TlHSiF6 (P1)

TlHSiF6 was derived from TlHSnF6 (P1) by replacing Sn by Si.

The geometry is from PBEsol (our DFT code, 420 eV cutoff). Single-point runs followed with the hybrid HSE06 (our DFT code) and r2SCAN (VASP).

Computing times, on virtual CPUs of a shared AMD EPYC server
Method | k-points | One run
PBEsol (our DFT code) | 6×5×5 | 68 s on 1 CPU
TM (VASP) | 6×5×5 | not given
r2SCAN (VASP) | 6×5×5 | not given
HSE06 (our DFT code) | 3×3×3 | 45 s on 1 CPU
DD-r2SCANH (VASP) | 3×3×3 | not given
One run is the wall time to compute the 9-atom cell from scratch, at fixed geometry with those k-points, plus any analysis of its bands, orbitals and charges, which differs between methods. One run of DD-r2SCANH (VASP) leaves out the run for its permittivity.

An atom moved by 1.0 Å as the cell relaxed, so its bonds may not be those that it was built with. The cell's proportions changed by 63% as it relaxed. Spin-orbit coupling is left out of the properties listed below, though the crystal holds Tl.

Triclinic, P1 (No. 1), with a = 5.142 Å, b = 5.273 Å, c = 5.638 Å, α = 94.3°, β = 93.8°, γ = 103.8°
H (0.473, 0.629, 0.255)
F (0.477, 0.778, 0.159), (0.862, 0.278, 0.499), (0.464, 0.402, 0.385), (0.720, 0.727, 0.665), (0.408, 0.223, 0.750), (0.851, 0.427, 0.905)
Si (0.663, 0.410, 0.647)
Tl (0.024, 0.006, 0.093)

Tl has 8 F at 2.83 to 3.06 Å; Si has 5 F at 1.61 to 1.74 Å.

Property | Method and value
Band gap (eV) | PBEsol gives 5.61, HSE06 gives 6.75, r2SCAN gives 6.06
Formation energy (eV/atom) | PBEsol gives −2.554
Volume per atom (Å³) | PBEsol gives 16.39
Mean static permittivity | PBEsol gives 6.9
Bulk modulus (GPa) | PBEsol gives 11
Harmonic-mean electron mass (m_e) | r2SCAN gives 0.825

In PBEsol the gap is indirect; the valence edge is mainly Tl s and F p. The hybrid DD-r2SCANH in the program VASP disagrees on the band gap, giving 9.41 eV. Local-orbital BLYP in the program SIESTA has no result, as its relaxation didn't settle in 14 steps. r2SCAN in our DFT code has no result, as its relaxation didn't settle in 14 steps.

At 0 K, PBEsol finds no imaginary vibration at the zone centre.